Relaxed structures: NiAl3

In NiAl3, every Ni atom was replaced by Ti or Ag. Each began in the structure of NiAl3, and the atoms and the lattice relaxed within its symmetry.

NiAl3 (Pmmm), relaxed in BEEF-vdW (VASP):
{"group": "Pmmm", "cell": {"a": 2.799, "b": 3.664, "c": 5.536}, "sites": [["Al", "1a", 0, 0, 0], ["Al", "2t", 0.5, 0.5, 0.2652], ["Ni", "1c", 0, 0, 0.5]]}

NiAl3 (Pmmm), relaxed in LDA (GPAW):
{"group": "Pmmm", "cell": {"a": 2.737, "b": 3.572, "c": 5.515}, "sites": [["Al", "1a", 0, 0, 0], ["Al", "2t", 0.5, 0.5, 0.2693], ["Ni", "1c", 0, 0, 0.5]]}

NiAl3 (Pmmm), relaxed in HSE06 (VASP):
{"group": "Pmmm", "cell": {"a": 2.833, "b": 3.656, "c": 5.383}, "sites": [["Al", "1a", 0, 0, 0], ["Al", "2t", 0.5, 0.5, 0.2638], ["Ni", "1c", 0, 0, 0.5]]}

TiAl3 (Pmmm), relaxed in BEEF-vdW (VASP):
{"group": "Pmmm", "cell": {"a": 2.984, "b": 3.935, "c": 5.525}, "sites": [["Al", "1a", 0, 0, 0], ["Al", "2t", 0.5, 0.5, 0.2558], ["Ti", "1c", 0, 0, 0.5]]}

TiAl3 (Pmmm), relaxed in LDA (GPAW):
{"group": "Pmmm", "cell": {"a": 2.947, "b": 3.871, "c": 5.451}, "sites": [["Al", "1a", 0, 0, 0], ["Al", "2t", 0.5, 0.5, 0.257], ["Ti", "1c", 0, 0, 0.5]]}

TiAl3 (Pmmm), relaxed in HSE06 (VASP):
{"group": "Pmmm", "cell": {"a": 2.991, "b": 3.939, "c": 5.461}, "sites": [["Al", "1a", 0, 0, 0], ["Al", "2t", 0.5, 0.5, 0.2593], ["Ti", "1c", 0, 0, 0.5]]}

AgAl3 (Pmmm), relaxed in BEEF-vdW (VASP):
{"group": "Pmmm", "cell": {"a": 2.845, "b": 4.071, "c": 5.858}, "sites": [["Ag", "1c", 0, 0, 0.5], ["Al", "1a", 0, 0, 0], ["Al", "2t", 0.5, 0.5, 0.2422]]}

AgAl3 (Pmmm), relaxed in LDA (GPAW):
{"group": "Pmmm", "cell": {"a": 2.794, "b": 3.981, "c": 5.721}, "sites": [["Ag", "1c", 0, 0, 0.5], ["Al", "1a", 0, 0, 0], ["Al", "2t", 0.5, 0.5, 0.2464]]}

AgAl3 (Pmmm), relaxed in HSE06 (VASP):
{"group": "Pmmm", "cell": {"a": 2.797, "b": 4.084, "c": 5.856}, "sites": [["Ag", "1c", 0, 0, 0.5], ["Al", "1a", 0, 0, 0], ["Al", "2t", 0.5, 0.5, 0.2415]]}

AgAl3 (Pmmm), held on the lattice of NiAl3, relaxed in r2SCAN (VASP) (doubtful: two programs disagree under PBEsol):
{"group": "Pmmm", "cell": {"a": 2.775, "b": 3.615, "c": 5.482}, "sites": [["Ag", "1c", 0, 0, 0.5], ["Al", "1a", 0, 0, 0], ["Al", "2t", 0.5, 0.5, 0.2417]]}

AgAl3 (Pmmm), held on the lattice of NiAl3, relaxed in PBEsol (VASP) (doubtful: two programs disagree under PBEsol):
{"group": "Pmmm", "cell": {"a": 2.766, "b": 3.589, "c": 5.586}, "sites": [["Ag", "1c", 0, 0, 0.5], ["Al", "1a", 0, 0, 0], ["Al", "2t", 0.5, 0.5, 0.2428]]}

AgAl3 (Pmmm), held on the lattice of NiAl3, relaxed in BEEF-vdW (VASP):
{"group": "Pmmm", "cell": {"a": 2.799, "b": 3.665, "c": 5.536}, "sites": [["Ag", "1c", 0, 0, 0.5], ["Al", "1a", 0, 0, 0], ["Al", "2t", 0.5, 0.5, 0.2404]]}

AgAl3 (Pmmm), held on the lattice of NiAl3, relaxed in LDA (GPAW):
{"group": "Pmmm", "cell": {"a": 2.737, "b": 3.572, "c": 5.515}, "sites": [["Ag", "1c", 0, 0, 0.5], ["Al", "1a", 0, 0, 0], ["Al", "2t", 0.5, 0.5, 0.243]]}

AgAl3 (Pmmm), held on the lattice of NiAl3, relaxed in HSE06 (VASP):
{"group": "Pmmm", "cell": {"a": 2.787, "b": 3.624, "c": 5.512}, "sites": [["Ag", "1c", 0, 0, 0.5], ["Al", "1a", 0, 0, 0], ["Al", "2t", 0.5, 0.5, 0.2411]]}
